Nb2Co5Ir (I4/mmm)

This crystal was built from NbIr3 (Pm-3m) by replacing 83.3% of the Ir by Co in an ordered pattern.

r2SCAN: meta-GGA DFT (our DFT code), gave the structure
HSE06: hybrid DFT (our DFT code), relaxed for itself
PBEsol: plane-wave DFT (our DFT code), relaxed for itself
RPA@r2SCAN: random-phase approximation (VASP), at the r2SCAN geometry

Computing times, on virtual CPUs of a shared AMD EPYC server
Method | k-points | One run
r2SCAN (our DFT code) | 10×10×10 | 65 s on 1 CPU
r2SCAN (VASP) | 10×10×10 | not given
PBEsol (our DFT code) | 10×10×10 | 42 s on 1 CPU
r2SCAN+rVV10 (our DFT code) | 10×10×10 | 47 s on 1 CPU
HSE06 (our DFT code) | 8×8×8 | 65 s on 8 CPUs
RPA@r2SCAN (VASP) | n/a | not given
One run is the wall time to compute the 8-atom cell from scratch, at fixed geometry with those k-points, plus any analysis of its bands, orbitals and charges, which differs between methods. The RPA's time for a cell covers about twenty starts of its program, on the primitive cell and several k-meshes, which count as one run.

The properties listed below are for a state with no moment on Co. The RPA's numerical error is about 5 meV per atom in a crystal with a clear gap and 15 in one without, or at times three times that, so it doesn't resolve smaller differences. Its formation energies count from magnetic elements whose own energies can be 0.1 to 0.2 eV per atom off. HSE06 tends to make a metal's bands too wide and its moments too large, so a GGA is often nearer to measurement. The density of states is a broadened average over interpolated bands, and can be 20% or more from the value at the Fermi level itself.

data_Nb2Co5Ir
_symmetry_space_group_name_H-M 'I4/mmm'
_symmetry_Int_Tables_number 139
_cell_length_a 5.201
_cell_length_b 5.201
_cell_length_c 7.292
_cell_angle_alpha 90
_cell_angle_beta 90
_cell_angle_gamma 90
loop_
_atom_site_label
_atom_site_fract_x
_atom_site_fract_y
_atom_site_fract_z
Nb1 0 0.5 0
Co1 0.25 0.25 0.25
Co2 0 0 0
Ir1 0 0 0.5

Method | Formation energy (eV/atom) | Volume per atom (Å³) | Density of states within 0.4 eV of E_F (states/eV per atom)
r2SCAN | −0.099 | 12.33 | 0.79
HSE06 | 0.147 | 12.16 | 0.38
PBEsol | −0.260 | 12.17 | 0.98
RPA@r2SCAN | −0.167 | n/a | n/a

It has no band gap in r2SCAN, and the states at the Fermi level are mainly Co d. It has none in HSE06 either.

At 0 K, PBEsol finds no imaginary vibration at the zone centre. Its r2SCAN energy of mixing from NbIr3 and NbCo3 in the Pm-3m structure is +13 meV/atom. In RPA@r2SCAN (VASP), at the r2SCAN geometry, this crystal's energy of mixing from NbIr3 and NbCo3 in the Pm-3m structure is 3.2 meV/atom.